Relaxed structures: Ir

One point defect at a time was put into pure Ir: H interstitial; N interstitial. The perfect cell has 27 atoms. Its lattice was held, and the atoms relaxed.

A neutral H interstitial in Ir (Fm-3m), 27-atom cell, relaxed in PBE (VASP):
{"group": "Fm-3m", "cell": {"a": 11.616}, "sites": [["H", "4b", 0, 0, 0.5], ["Ir", "4a", 0, 0, 0], ["Ir", "24e", 0, 0, 0.3295], ["Ir", "32f", 0.167, 0.167, 0.333], ["Ir", "48h", 0, 0.1668, 0.1668]]}

A neutral N interstitial in Ir (Fm-3m), 27-atom cell, relaxed in PBE (VASP):
{"group": "F-43m", "cell": {"a": 11.616}, "sites": [["Ir", "4c", 0.25, 0.25, 0.25], ["Ir", "16e", 0.0833, 0.0833, 0.5833], ["Ir", "16e", 0.0938, 0.0938, 0.9062], ["Ir", "24g", 0.0819, 0.25, 0.75], ["Ir", "48h", 0.0834, 0.0834, 0.2504], ["N", "4a", 0, 0, 0]]}
